Relaxed structures: C2I4O2Pt2

Biaxial strain was applied to C2I4O2Pt2 in the (001) plane. Positive strain is tensile. Indices refer to the conventional cell of the ordered crystal (C2/c). The atoms and the rest of the lattice relaxed, so that the only stress is the imposed one.

C2I4O2Pt2 (C2/c), relaxed in r2SCAN+D3(BJ):
{"group": "C2/c", "cell": {"a": 10.664, "b": 8.964, "c": 13.03, "beta": 111.88}, "sites": [["C", "8f", 0.1469, 0.434, 0.9145], ["I", "8f", 0.0712, 0.1214, 0.4262], ["I", "8f", 0.24, 0.1976, 0.7753], ["O", "8f", 0.0377, 0.4466, 0.9069], ["Pt", "8f", 0.1779, 0.0874, 0.0779]]}

C2I4O2Pt2 (C2/c), relaxed in rVV10:
{"group": "C2/c", "cell": {"a": 10.457, "b": 8.878, "c": 13.024, "beta": 110.84}, "sites": [["C", "8f", 0.1362, 0.4301, 0.9121], ["I", "8f", 0.0747, 0.1229, 0.4231], ["I", "8f", 0.2388, 0.19, 0.7696], ["O", "8f", 0.0236, 0.4411, 0.9042], ["Pt", "8f", 0.1826, 0.089, 0.0804]]}

C2I4O2Pt2 (C2/c), -0.75% biaxial strain in the (001) plane, relaxed in r2SCAN+D3(BJ):
{"group": "C2/c", "cell": {"a": 10.589, "b": 8.903, "c": 13.1, "beta": 111.58}, "sites": [["C", "8f", 0.145, 0.433, 0.9145], ["I", "8f", 0.0723, 0.1212, 0.4263], ["I", "8f", 0.2403, 0.1973, 0.7751], ["O", "8f", 0.035, 0.4451, 0.9071], ["Pt", "8f", 0.1785, 0.0876, 0.078]]}

C2I4O2Pt2 (C2/c), -0.75% biaxial strain in the (001) plane, relaxed in rVV10:
{"group": "C2/c", "cell": {"a": 10.379, "b": 8.812, "c": 13.128, "beta": 110.53}, "sites": [["C", "8f", 0.1343, 0.4283, 0.9122], ["I", "8f", 0.0762, 0.122, 0.4232], ["I", "8f", 0.2398, 0.1896, 0.7694], ["O", "8f", 0.021, 0.4384, 0.9048], ["Pt", "8f", 0.1831, 0.0896, 0.0805]]}

C2I4O2Pt2 (C2/c), -1.5% biaxial strain in the (001) plane, relaxed in r2SCAN+D3(BJ):
{"group": "C2/c", "cell": {"a": 10.509, "b": 8.836, "c": 13.194, "beta": 111.27}, "sites": [["C", "8f", 0.143, 0.4314, 0.4145], ["I", "8f", 0.0738, 0.1205, 0.9263], ["I", "8f", 0.241, 0.1968, 0.2749], ["O", "8f", 0.0323, 0.4426, 0.4075], ["Pt", "8f", 0.1791, 0.0881, 0.5782]]}

C2I4O2Pt2 (C2/c), -1.5% biaxial strain in the (001) plane, relaxed in rVV10:
{"group": "C2/c", "cell": {"a": 10.301, "b": 8.746, "c": 13.241, "beta": 110.2}, "sites": [["C", "8f", 0.1324, 0.4265, 0.9124], ["I", "8f", 0.0779, 0.121, 0.4234], ["I", "8f", 0.241, 0.1893, 0.7693], ["O", "8f", 0.0184, 0.4357, 0.9054], ["Pt", "8f", 0.1837, 0.09, 0.0807]]}

C2I4O2Pt2 (C2/c), -2.25% biaxial strain in the (001) plane, relaxed in r2SCAN+D3(BJ):
{"group": "C2/c", "cell": {"a": 10.429, "b": 8.769, "c": 13.301, "beta": 110.94}, "sites": [["C", "8f", 0.1412, 0.4297, 0.4147], ["I", "8f", 0.0752, 0.1195, 0.9263], ["I", "8f", 0.242, 0.1967, 0.2747], ["O", "8f", 0.0298, 0.4399, 0.4081], ["Pt", "8f", 0.1796, 0.0885, 0.5783]]}

C2I4O2Pt2 (C2/c), -2.25% biaxial strain in the (001) plane, relaxed in rVV10:
{"group": "C2/c", "cell": {"a": 10.223, "b": 8.679, "c": 13.367, "beta": 109.85}, "sites": [["C", "8f", 0.1306, 0.4248, 0.9125], ["I", "8f", 0.0795, 0.1197, 0.4236], ["I", "8f", 0.2423, 0.1893, 0.7692], ["O", "8f", 0.0159, 0.4329, 0.9062], ["Pt", "8f", 0.1842, 0.0904, 0.0809]]}

C2I4O2Pt2 (C2/c), -2.25% biaxial strain in the (001) plane, other dimensions held, relaxed in r2SCAN+D3(BJ):
{"group": "C2/c", "cell": {"a": 10.43, "b": 8.769, "c": 12.974, "beta": 111.45}, "sites": [["C", "8f", 0.1401, 0.431, 0.9135], ["I", "8f", 0.0737, 0.1231, 0.4256], ["I", "8f", 0.2386, 0.1925, 0.7732], ["O", "8f", 0.0283, 0.4423, 0.9057], ["Pt", "8f", 0.1806, 0.0889, 0.0788]]}

C2I4O2Pt2 (C2/c), -2.25% biaxial strain in the (001) plane, other dimensions held, relaxed in rVV10:
{"group": "C2/c", "cell": {"a": 10.223, "b": 8.679, "c": 12.991, "beta": 110.41}, "sites": [["C", "8f", 0.1292, 0.4267, 0.4123], ["I", "8f", 0.0769, 0.1251, 0.9225], ["I", "8f", 0.2372, 0.1852, 0.2682], ["O", "8f", 0.0138, 0.4365, 0.4039], ["Pt", "8f", 0.1854, 0.0911, 0.5801]]}
